Relaxed structures: Mg3InGaO6

A uniaxial stress strained Mg3InGaO6 along [0001]. Positive strain is tensile. Indices refer to the conventional cell of the ordered crystal (R3m). The atoms and the rest of the lattice relaxed, so that the only stress is the imposed one.

Mg3InGaO6 (R3m), -1.5% uniaxial strain along [0001], relaxed in PBEsol (VASP):
{"group": "R3m", "cell": {"a": 3.342, "c": 40.027}, "sites": [["Ga", "3a", 0, 0, 0.1372], ["In", "3a", 0, 0, 0.0012], ["Mg", "3a", 0, 0, 0.2595], ["Mg", "3a", 0, 0, 0.7433], ["Mg", "3a", 0, 0, 0.8636], ["O", "3a", 0, 0, 0.0895], ["O", "3a", 0, 0, 0.1854], ["O", "3a", 0, 0, 0.3084], ["O", "3a", 0, 0, 0.6948], ["O", "3a", 0, 0, 0.8045], ["O", "3a", 0, 0, 0.9125]]}

Mg3InGaO6 (R3m), -3% uniaxial strain along [0001], relaxed in PBEsol (VASP):
{"group": "R3m", "cell": {"a": 3.358, "c": 39.418}, "sites": [["Ga", "3a", 0, 0, 0.1373], ["In", "3a", 0, 0, 0.001], ["Mg", "3a", 0, 0, 0.2591], ["Mg", "3a", 0, 0, 0.7434], ["Mg", "3a", 0, 0, 0.8634], ["O", "3a", 0, 0, 0.0893], ["O", "3a", 0, 0, 0.1859], ["O", "3a", 0, 0, 0.3085], ["O", "3a", 0, 0, 0.6946], ["O", "3a", 0, 0, 0.8047], ["O", "3a", 0, 0, 0.9127]]}

Mg3InGaO6 (R3m), -4.5% uniaxial strain along [0001], relaxed in PBEsol (VASP):
{"group": "R3m", "cell": {"a": 3.374, "c": 38.808}, "sites": [["Ga", "3a", 0, 0, 0.1374], ["In", "3a", 0, 0, 0.0008], ["Mg", "3a", 0, 0, 0.2587], ["Mg", "3a", 0, 0, 0.7436], ["Mg", "3a", 0, 0, 0.8632], ["O", "3a", 0, 0, 0.0891], ["O", "3a", 0, 0, 0.1865], ["O", "3a", 0, 0, 0.3085], ["O", "3a", 0, 0, 0.6944], ["O", "3a", 0, 0, 0.8049], ["O", "3a", 0, 0, 0.9129]]}

Mg3InGaO6 (R3m), -4.5% uniaxial strain along [0001], other dimensions held, relaxed in PBEsol (VASP):
{"group": "R3m", "cell": {"a": 3.327, "c": 38.808}, "sites": [["Ga", "3a", 0, 0, 0.1374], ["In", "3a", 0, 0, 0.0007], ["Mg", "3a", 0, 0, 0.2588], ["Mg", "3a", 0, 0, 0.7434], ["Mg", "3a", 0, 0, 0.8636], ["O", "3a", 0, 0, 0.0891], ["O", "3a", 0, 0, 0.1865], ["O", "3a", 0, 0, 0.3082], ["O", "3a", 0, 0, 0.6945], ["O", "3a", 0, 0, 0.8049], ["O", "3a", 0, 0, 0.9129]]}
